Relaxed structures: Rh3Pd

In Rh3Pd, every Rh atom was replaced by Li or Cd. Each began in the structure of Rh3Pd, and the atoms and the lattice relaxed within its symmetry.

Rh3Pd (I4/mmm), relaxed in BEEF-vdW (VASP):
{"group": "I4/mmm", "cell": {"a": 3.879, "c": 7.772}, "sites": [["Pd", "2b", 0, 0, 0.5], ["Rh", "2a", 0, 0, 0], ["Rh", "4d", 0, 0.5, 0.25]]}

Rh3Pd (I4/mmm), relaxed in BLYP (Quantum ESPRESSO):
{"group": "I4/mmm", "cell": {"a": 3.931, "c": 7.874}, "sites": [["Pd", "2b", 0, 0, 0.5], ["Rh", "2a", 0, 0, 0], ["Rh", "4d", 0, 0.5, 0.25]]}

Rh3Pd (I4/mmm), relaxed in rSCAN (GPAW):
{"group": "I4/mmm", "cell": {"a": 3.834, "c": 7.683}, "sites": [["Pd", "2b", 0, 0, 0.5], ["Rh", "2a", 0, 0, 0], ["Rh", "4d", 0, 0.5, 0.25]]}

Cd3Pd (I4/mmm), relaxed in r2SCAN (our DFT code):
{"group": "I4/mmm", "cell": {"a": 4.134, "c": 8.679}, "sites": [["Cd", "2a", 0, 0, 0], ["Cd", "4d", 0, 0.5, 0.25], ["Pd", "2b", 0, 0, 0.5]]}

Cd3Pd (I4/mmm), relaxed in PBEsol (our DFT code):
{"group": "I4/mmm", "cell": {"a": 4.096, "c": 8.586}, "sites": [["Cd", "2a", 0, 0, 0], ["Cd", "4d", 0, 0.5, 0.25], ["Pd", "2b", 0, 0, 0.5]]}

Cd3Pd (I4/mmm), relaxed in BEEF-vdW (VASP):
{"group": "I4/mmm", "cell": {"a": 4.231, "c": 8.948}, "sites": [["Cd", "2a", 0, 0, 0], ["Cd", "4d", 0, 0.5, 0.25], ["Pd", "2b", 0, 0, 0.5]]}

Cd3Pd (I4/mmm), relaxed in BLYP (Quantum ESPRESSO):
{"group": "I4/mmm", "cell": {"a": 4.257, "c": 9.109}, "sites": [["Cd", "2a", 0, 0, 0], ["Cd", "4d", 0, 0.5, 0.25], ["Pd", "2b", 0, 0, 0.5]]}

Cd3Pd (I4/mmm), relaxed in rSCAN (GPAW):
{"group": "I4/mmm", "cell": {"a": 4.137, "c": 8.648}, "sites": [["Cd", "2a", 0, 0, 0], ["Cd", "4d", 0, 0.5, 0.25], ["Pd", "2b", 0, 0, 0.5]]}
